Relaxed structures: NiAl

Biaxial strain was applied to NiAl in the (111) plane. Positive strain is tensile. The atoms and the rest of the lattice relaxed, so that the only stress is the imposed one.

NiAl (Pm-3m), -1.6% biaxial strain in the (111) plane, relaxed in PBEsol (VASP):
{"group": "R-3m", "cell": {"a": 3.984, "c": 5.003}, "sites": [["Al", "3b", 0, 0, 0.5], ["Ni", "3a", 0, 0, 0]]}

NiAl (Pm-3m), -1.6% biaxial strain in the (111) plane, relaxed in LDA (GPAW):
{"group": "R-3m", "cell": {"a": 3.945, "c": 4.957}, "sites": [["Al", "3b", 0, 0, 0.5], ["Ni", "3a", 0, 0, 0]]}

NiAl (Pm-3m), -1.6% biaxial strain in the (111) plane, relaxed in PBE (CP2K):
{"group": "R-3m", "cell": {"a": 4.026, "c": 5.055}, "sites": [["Al", "3b", 0, 0, 0.5], ["Ni", "3a", 0, 0, 0]]}

NiAl (Pm-3m), -0.8% biaxial strain in the (111) plane, relaxed in PBEsol (VASP):
{"group": "R-3m", "cell": {"a": 4.016, "c": 4.98}, "sites": [["Al", "3b", 0, 0, 0.5], ["Ni", "3a", 0, 0, 0]]}

NiAl (Pm-3m), -0.8% biaxial strain in the (111) plane, relaxed in LDA (GPAW):
{"group": "R-3m", "cell": {"a": 3.977, "c": 4.932}, "sites": [["Al", "3b", 0, 0, 0.5], ["Ni", "3a", 0, 0, 0]]}

NiAl (Pm-3m), -0.8% biaxial strain in the (111) plane, relaxed in PBE (CP2K):
{"group": "R-3m", "cell": {"a": 4.058, "c": 5.032}, "sites": [["Al", "3b", 0, 0, 0.5], ["Ni", "3a", 0, 0, 0]]}

NiAl (Pm-3m), +0.8% biaxial strain in the (111) plane, relaxed in PBEsol (VASP):
{"group": "R-3m", "cell": {"a": 4.081, "c": 4.939}, "sites": [["Al", "3b", 0, 0, 0.5], ["Ni", "3a", 0, 0, 0]]}

NiAl (Pm-3m), +0.8% biaxial strain in the (111) plane, relaxed in LDA (GPAW):
{"group": "R-3m", "cell": {"a": 4.041, "c": 4.889}, "sites": [["Al", "3b", 0, 0, 0.5], ["Ni", "3a", 0, 0, 0]]}

NiAl (Pm-3m), +0.8% biaxial strain in the (111) plane, relaxed in PBE (CP2K):
{"group": "R-3m", "cell": {"a": 4.124, "c": 4.991}, "sites": [["Al", "3b", 0, 0, 0.5], ["Ni", "3a", 0, 0, 0]]}

NiAl (Pm-3m), +1.6% biaxial strain in the (111) plane, relaxed in PBEsol (VASP):
{"group": "R-3m", "cell": {"a": 4.113, "c": 4.921}, "sites": [["Al", "3b", 0, 0, 0.5], ["Ni", "3a", 0, 0, 0]]}

NiAl (Pm-3m), +1.6% biaxial strain in the (111) plane, relaxed in LDA (GPAW):
{"group": "R-3m", "cell": {"a": 4.073, "c": 4.871}, "sites": [["Al", "3b", 0, 0, 0.5], ["Ni", "3a", 0, 0, 0]]}

NiAl (Pm-3m), +1.6% biaxial strain in the (111) plane, relaxed in r2SCAN (VASP):
{"group": "R-3m", "cell": {"a": 4.112, "c": 4.918}, "sites": [["Al", "3b", 0, 0, 0.5], ["Ni", "3a", 0, 0, 0]]}

NiAl (Pm-3m), +1.6% biaxial strain in the (111) plane, relaxed in PBE (CP2K):
{"group": "R-3m", "cell": {"a": 4.157, "c": 4.974}, "sites": [["Al", "3b", 0, 0, 0.5], ["Ni", "3a", 0, 0, 0]]}

NiAl (Pm-3m), +1.6% biaxial strain in the (111) plane, other dimensions held, relaxed in PBEsol (VASP):
{"group": "R-3m", "cell": {"a": 4.113, "c": 4.958}, "sites": [["Al", "3b", 0, 0, 0.5], ["Ni", "3a", 0, 0, 0]]}

NiAl (Pm-3m), +1.6% biaxial strain in the (111) plane, other dimensions held, relaxed in LDA (GPAW):
{"group": "R-3m", "cell": {"a": 4.073, "c": 4.91}, "sites": [["Al", "3b", 0, 0, 0.5], ["Ni", "3a", 0, 0, 0]]}

NiAl (Pm-3m), +1.6% biaxial strain in the (111) plane, other dimensions held, relaxed in PBE (CP2K):
{"group": "R-3m", "cell": {"a": 4.157, "c": 5.011}, "sites": [["Al", "3b", 0, 0, 0.5], ["Ni", "3a", 0, 0, 0]]}
